Relaxed structures: FeCo5

Films of FeCo5 with (10-10) faces were cut to different thicknesses. Each has the bulk's composition, and bare surfaces. Indices refer to the conventional cell of the ordered crystal (P-62m). On the hexagonal axes of the simpler crystal in which Fe and Co aren't told apart, (10-10) is of the type {11-20}. The in-plane lattice was held at the bulk's, and all atoms relaxed.

The (10-10) surface of FeCo5 (P-62m), 3.7 Å film, spin-polarized, relaxed in PBEsol:
6
Lattice="4.2616 0 0 0 4.0094 0 0 0 15.4837" pbc="T T F"
Co 4.207 0 6.582
Co 2.894 2.005 6.589
Fe 2.145 0 7.742
Co 0.698 2.005 7.742
Co 4.207 0 8.902
Co 2.894 2.005 8.895

The (10-10) surface of FeCo5 (P-62m), 7.4 Å film, spin-polarized, relaxed in PBEsol:
12
Lattice="4.2616 0 0 0 4.0094 0 0 0 19.175" pbc="T T F"
Co 4.215 0 6.593
Co 2.868 2.005 6.596
Fe 2.152 0 7.704
Co 0.682 2.005 7.688
Co 0.01 0 8.975
Co 2.857 2.005 8.986
Co 2.141 0 10.2
Co 0.726 2.005 10.189
Fe 0.021 0 11.471
Co 2.813 2.005 11.487
Co 2.085 0 12.582
Co 0.737 2.005 12.579

The (10-10) surface of FeCo5 (P-62m), 11.1 Å film, spin-polarized, relaxed in PBEsol:
18
Lattice="4.2616 0 0 0 4.0094 0 0 0 22.8664" pbc="T T F"
Co 4.209 0 6.599
Co 2.872 2.005 6.599
Fe 2.147 0 7.709
Co 0.687 2.005 7.695
Co 0.008 0 8.976
Co 2.853 2.005 8.987
Co 2.132 0 10.2
Co 0.722 2.005 10.185
Fe 0.005 0 11.433
Co 2.827 2.005 11.433
Co 2.132 0 12.667
Co 0.722 2.005 12.681
Co 0.008 0 13.89
Co 2.853 2.005 13.88
Fe 2.147 0 15.157
Co 0.687 2.005 15.172
Co 4.209 0 16.267
Co 2.872 2.005 16.268

The (10-10) surface of FeCo5 (P-62m), 14.8 Å film, spin-polarized, relaxed in PBEsol:
24
Lattice="4.2616 0 0 0 4.0094 0 0 0 26.5578" pbc="T T F"
Co 4.212 0 6.595
Co 2.87 2.005 6.591
Fe 2.148 0 7.703
Co 0.684 2.005 7.69
Co 0.007 0 8.975
Co 2.851 2.005 8.981
Co 2.132 0 10.199
Co 0.721 2.005 10.183
Fe 0.003 0 11.441
Co 2.829 2.005 11.439
Co 2.131 0 12.665
Co 0.72 2.005 12.678
Co 0 0 13.893
Co 2.85 2.005 13.88
Fe 2.133 0 15.117
Co 0.698 2.005 15.119
Co 0.001 0 16.358
Co 2.852 2.005 16.374
Co 2.138 0 17.583
Co 0.72 2.005 17.577
Fe 0.017 0 18.855
Co 2.815 2.005 18.868
Co 2.082 0 19.962
Co 0.739 2.005 19.966
